Relaxed structures: SiGe

In SiGe, a fraction x of the Ge atoms was replaced by C. Every composition used one cell of 8 atoms with 4 of these sites, and the atoms and the lattice relaxed.

SiGe (F-43m), relaxed in AM05 (VASP):
{"group": "F-43m", "cell": {"a": 5.543}, "sites": [["Ge", "4d", 0.25, 0.25, 0.75], ["Si", "4a", 0, 0, 0]]}

Si4Ge3C (P-43m), relaxed in LDA (CP2K):
{"group": "P-43m", "cell": {"a": 5.183}, "sites": [["C", "1b", 0.5, 0.5, 0.5], ["Ge", "3d", 0, 0, 0.5], ["Si", "4e", 0.2775, 0.2775, 0.7225]]}

Si2GeC (P-4m2), relaxed in PBE (GPAW):
{"group": "P-4m2", "cell": {"a": 3.456, "c": 5.154}, "sites": [["C", "1b", 0.5, 0.5, 0], ["Ge", "1d", 0, 0, 0.5], ["Si", "2g", 0, 0.5, 0.1941]]}

Si2GeC (P-4m2), relaxed in AM05 (VASP):
{"group": "P-4m2", "cell": {"a": 3.411, "c": 5.104}, "sites": [["C", "1b", 0.5, 0.5, 0], ["Ge", "1d", 0, 0, 0.5], ["Si", "2g", 0, 0.5, 0.1931]]}

Si2GeC (P-4m2), relaxed in r2SCAN (GPAW):
{"group": "P-4m2", "cell": {"a": 3.466, "c": 5.06}, "sites": [["C", "1b", 0.5, 0.5, 0], ["Ge", "1d", 0, 0, 0.5], ["Si", "2g", 0, 0.5, 0.1996]]}
